Relaxed structures: Nb2Mn3Al

In Nb2Mn3Al, a fraction x of the Mn atoms was replaced by Fe. Every composition used one cell of 12 atoms with 6 of these sites, and the atoms and the lattice relaxed.

Nb2Mn3Al (P63/mmc), spin-polarized, relaxed in r2SCAN:
{"group": "P6_3/mmc", "cell": {"a": 4.965, "c": 8.055}, "sites": [["Al", "2a", 0, 0, 0], ["Mn", "6h", 0.1708, 0.3416, 0.75], ["Nb", "4f", "1/3", "2/3", 0.0619]]}

Nb2Mn3Al (P63/mmc), spin-polarized, relaxed in HSE06 (doubtful):
{"group": "P6_3/mmc", "cell": {"a": 5.24, "c": 8.303}, "sites": [["Al", "2a", 0, 0, 0], ["Mn", "6h", 0.1701, 0.3402, 0.75], ["Nb", "4f", "1/3", "2/3", 0.0507]]}

Nb2MnFe2Al (Cmcm), spin-polarized, relaxed in PBEsol:
{"group": "Cmcm", "cell": {"a": 4.811, "b": 8.401, "c": 7.901}, "sites": [["Al", "4a", 0, 0, 0], ["Fe", "8g", 0.2415, 0.4152, 0.75], ["Mn", "4c", 0, 0.1747, 0.75], ["Nb", "8f", 0, 0.3322, 0.0651]]}

Nb2MnFe2Al (Cmcm), spin-polarized, relaxed in HSE06 (doubtful):
{"group": "Cmcm", "cell": {"a": 4.97, "b": 8.897, "c": 8.247}, "sites": [["Al", "4a", 0, 0, 0], ["Fe", "8g", 0.2435, 0.4153, 0.75], ["Mn", "4c", 0, 0.1717, 0.75], ["Nb", "8f", 0, 0.3324, 0.0499]]}

Nb4MnFe5Al2 (Amm2), spin-polarized, relaxed in PBEsol:
{"group": "Amm2", "cell": {"a": 7.894, "b": 4.815, "c": 8.381}, "sites": [["Al", "4c", 0.2506, 0, 0.0011], ["Fe", "2b", 0.5, 0, 0.1728], ["Fe", "4d", 0, 0.2418, 0.5845], ["Fe", "4e", 0.5, 0.2406, 0.4133], ["Mn", "2a", 0, 0, 0.8253], ["Nb", "4c", 0.1846, 0, 0.3337], ["Nb", "4c", 0.3143, 0, 0.6683]]}

Nb2Fe3Al (P63/mmc), spin-polarized, relaxed in PBEsol:
{"group": "P6_3/mmc", "cell": {"a": 4.822, "c": 7.887}, "sites": [["Al", "2a", 0, 0, 0], ["Fe", "6h", 0.1728, 0.3456, 0.75], ["Nb", "4f", "1/3", "2/3", 0.0649]]}

Nb2Fe3Al (P63/mmc), spin-polarized, relaxed in HSE06:
{"group": "P6_3/mmc", "cell": {"a": 4.927, "c": 8.31}, "sites": [["Al", "2a", 0, 0, 0], ["Fe", "6h", 0.1698, 0.3396, 0.75], ["Nb", "4f", "1/3", "2/3", 0.0632]]}
